Tetragonal Ni2AuSn from first principles

The starting structure is a calculated one from the Alexandria database (agm002112362).

The geometry is from r2SCAN (our DFT code, 500 eV cutoff) under symmetry constraints. Single-point runs followed with the hybrid HSE06 (our DFT code). Values from PBEsol (our DFT code) and the machine-learned potential PET-OMat-S follow a separate relaxation.

Computing times, on virtual CPUs of a shared AMD EPYC server
Method | k-points | One run
r2SCAN (our DFT code) | 8×8×8 | 70 s on 1 CPU
r2SCAN (VASP) | 8×8×8 | not given
PBEsol (our DFT code) | 8×8×8 | 45 s on 1 CPU
r2SCAN (our DFT code, second run) | 8×8×8 | 49 s on 1 CPU
HSE06 (our DFT code) | 8×8×8 | 2.2 min on 12 CPUs
PET-OMat-S | n/a | under 1 s on 1 CPU
One run is the wall time to compute the 8-atom cell from scratch, at fixed geometry with those k-points, plus any analysis of its bands, orbitals and charges, which differs between methods.

The properties listed below are for a state with no moment on Ni. HSE06 tends to make a metal's bands too wide and its moments too large, so a GGA is often nearer to measurement. The density of states is a broadened average over interpolated bands, and can be 20% or more from the value at the Fermi level itself.

The crystal is tetragonal (I4/mmm). Its primitive cell in extended XYZ format, in Å:
8
Lattice="-2.9007 2.9007 3.4337 2.9007 -2.9007 3.4337 2.9007 2.9007 -3.4337" pbc="T T T"
Ni 1.392 1.392 0
Ni 1.508 1.508 3.434
Ni 1.508 -1.508 3.434
Ni -1.508 1.508 3.434
Sn 0 2.901 1.717
Sn 2.901 0 1.717
Au 0 0 1.814
Au 0 0 5.053

At 0 K, PBEsol finds no imaginary vibration at the zone centre.

Property | r2SCAN | HSE06 | PBEsol | PET-OMat-S
Formation energy (eV/atom) | −0.042 | n/a | −0.139 | −0.107
Volume per atom (Å³) | 14.45 | n/a | 14.24 | 14.84
Bulk modulus (GPa) | n/a | n/a | 172 | 145
Density of states at E_F (states/eV per atom) | 0.54 | 0.34 | 0.57 | n/a
Shear modulus (GPa) | n/a | n/a | 44 | 35
Highest phonon at Γ (cm⁻¹) | n/a | n/a | 220 | 211

It has no band gap in r2SCAN, and the states at the Fermi level are mainly Ni d. It has none in HSE06 either.